Relaxed structures: MnNi3Al2

A uniaxial stress strained MnNi3Al2 along [100]. Positive strain is tensile. The atoms and the rest of the lattice relaxed, so that the only stress is the imposed one.

MnNi3Al2 (P4/mmm), -0.75% uniaxial strain along [100], spin-polarized, relaxed in PBEsol (VASP):
{"group": "Pmmm", "cell": {"a": 2.845, "b": 2.881, "c": 8.598}, "sites": [["Al", "2t", 0.5, 0.5, 0.1681], ["Mn", "1h", 0.5, 0.5, 0.5], ["Ni", "1a", 0, 0, 0], ["Ni", "2q", 0, 0, 0.3325]]}

MnNi3Al2 (P4/mmm), -1.5% uniaxial strain along [100], spin-polarized, relaxed in PBEsol (VASP):
{"group": "Pmmm", "cell": {"a": 2.824, "b": 2.897, "c": 8.605}, "sites": [["Al", "2t", 0.5, 0.5, 0.1681], ["Mn", "1h", 0.5, 0.5, 0.5], ["Ni", "1a", 0, 0, 0], ["Ni", "2q", 0, 0, 0.3326]]}

MnNi3Al2 (P4/mmm), -2.25% uniaxial strain along [100], spin-polarized, relaxed in PBEsol (VASP):
{"group": "Pmmm", "cell": {"a": 2.802, "b": 2.912, "c": 8.608}, "sites": [["Al", "2t", 0.5, 0.5, 0.1681], ["Mn", "1h", 0.5, 0.5, 0.5], ["Ni", "1a", 0, 0, 0], ["Ni", "2q", 0, 0, 0.3326]]}

MnNi3Al2 (P4/mmm), -2.25% uniaxial strain along [100], other dimensions held, spin-polarized, relaxed in PBEsol (VASP):
{"group": "Pmmm", "cell": {"a": 2.802, "b": 2.867, "c": 8.584}, "sites": [["Al", "2t", 0.5, 0.5, 0.1679], ["Mn", "1h", 0.5, 0.5, 0.5], ["Ni", "1a", 0, 0, 0], ["Ni", "2q", 0, 0, 0.3325]]}
